Crystal record: Zr3CrIn2C2 (P3m1)

Zr3CrIn2C2 was modelled from Zr3VIn2C2 (P3m1) by replacing V by Cr.

Method
r2SCAN: meta-GGA DFT, gave the structure
PBEsol: plane-wave DFT, relaxed for itself
SevenNet-l3i5: machine-learned potential, relaxed for itself

Computing times, on virtual CPUs of a shared AMD EPYC server
Method | k-points | One run
r2SCAN | 14×14×3 | 1.7 min on 2 CPUs
PBEsol | 14×14×3 | 1.7 min on 1 CPU
r2SCAN+rVV10 | 14×14×3 | 2 min on 1 CPU
SevenNet-l3i5 | n/a | under 1 s on 1 CPU
PBEsol+DMFT (w2dynamics) | 12×12×2 | not given
One run is the wall time to compute the 8-atom cell from scratch, at fixed geometry with those k-points, plus any analysis of its bands, orbitals and charges, which differs between methods. DMFT's k-points and times are for primitive cells, which can have fewer atoms, and one run covers its bands and all the iterations of its loop.

r2SCAN tends to overstate a metal's moments. The formation energy's elemental references include diamond-cubic C. The density of states is a broadened average over interpolated bands, and can be 20% or more from the value at the Fermi level itself. Bulk Zr3CrIn2C2 was computed with parallel spins. At its relaxed geometry under PBEsol, the lower of two antiparallel starts ends within 15 meV per magnetic atom, so the true order is left open. That test may not hold for r2SCAN, which finds much larger moments.

Structure
The crystal is trigonal (P3m1). Its primitive cell in fractional coordinates:
a, b, c = 3.299, 3.299, 14.593 Å; α, β, γ = 90°, 90°, 120°
C 0.6667 0.3333 0.4341
C 0.6667 0.3333 0.9114
Cr 0.3333 0.6667 0.852
Zr 0 0 0.0006
Zr 0 0 0.3485
Zr 0.3333 0.6667 0.5205
In 0 0 0.695
In 0.3333 0.6667 0.1744

Properties
Property | r2SCAN | PBEsol | SevenNet-l3i5
Formation energy (eV/atom) | −0.624 | −0.548 | −0.505
Spin moment per atom (μB) | 0.26 | 0.19 | n/a
Volume per atom (Å³) | 17.20 | 16.58 | 17.16
Bulk modulus (GPa) | 123 | 127 | 116
Density of states at E_F (states/eV per atom) | 0.26 | 0.40 | n/a
Shear modulus (GPa) | 87 | 84 | 50

It has no band gap in r2SCAN. Dynamical mean-field theory (PBEsol+DMFT in w2dynamics; U = 4.5 eV and J = 0.7 eV on Cr d) describes the paramagnet at 600 K. Such results depend on U and J. The paramagnet is a metal whose quasiparticles are damped, so its mass enhancement is rough. It has a mass enhancement of 2.1 and unscreened d moments of up to 1.4 μB.

Stability
At 0 K, PBEsol finds no imaginary vibration at the zone centre.